Relaxed structures: ReB2

One point defect at a time was put into ReB2: Re vacancy; H interstitial; O interstitial. The perfect cell has 24 atoms. Its lattice was held, and the atoms relaxed.

A neutral Re vacancy in ReB2 (P63/mmc), 24-atom cell, relaxed in PBEsol (VASP):
{"group": "P-6m2", "cell": {"a": 5.791, "c": 7.464}, "sites": [["B", "2g", 0, 0, 0.2046], ["B", "2h", "1/3", "2/3", 0.3006], ["B", "6n", 0.3269, 0.1634, 0.2978], ["B", "6n", 0.5, 0.0001, 0.2028], ["Re", "1c", "1/3", "2/3", 0], ["Re", "3j", 0.3295, 0.1647, 0], ["Re", "3k", 0.5016, 0.0032, 0.5]]}

A neutral H interstitial in ReB2 (P63/mmc), 24-atom cell, relaxed in PBEsol (VASP):
{"group": "P3m1", "cell": {"a": 5.791, "c": 7.464}, "sites": [["B", "1a", 0, 0, 0.546], ["B", "1a", 0, 0, 0.9538], ["B", "1c", "2/3", "1/3", 0.0509], ["B", "1c", "2/3", "1/3", 0.4521], ["B", "3d", 0.166, 0.332, 0.0504], ["B", "3d", 0.1669, 0.3339, 0.4513], ["B", "3d", 0.5011, 0.0021, 0.5485], ["B", "3d", 0.5029, 0.0059, 0.9541], ["H", "1b", "1/3", "2/3", 0.8291], ["Re", "1a", 0, 0, 0.2508], ["Re", "1c", "2/3", "1/3", 0.7512], ["Re", "3d", 0.1633, 0.3267, 0.7504], ["Re", "3d", 0.5, 0.0001, 0.2509]]}

A neutral O interstitial in ReB2 (P63/mmc), 24-atom cell, relaxed in PBEsol (VASP):
{"group": "C2", "cell": {"a": 10.03, "b": 5.791, "c": 7.464, "beta": 90.0}, "sites": [["B", "4c", 0.0824, 0.7559, 0.4532], ["B", "4c", 0.0827, 0.757, 0.0506], ["B", "4c", 0.0829, 0.2531, 0.4507], ["B", "4c", 0.1312, 0.2558, 0.0454], ["B", "4c", 0.1652, 0.504, 0.5483], ["B", "4c", 0.1678, 0.0051, 0.5489], ["B", "4c", 0.1686, 0.5183, 0.9478], ["B", "4c", 0.176, 0.9892, 0.9488], ["O", "2a", 0, 0.2225, 0], ["Re", "4c", 0.0835, 0.7561, 0.7499], ["Re", "4c", 0.0908, 0.2526, 0.7442], ["Re", "4c", 0.166, 0.5071, 0.2543], ["Re", "4c", 0.1706, 0.0013, 0.2551]]}
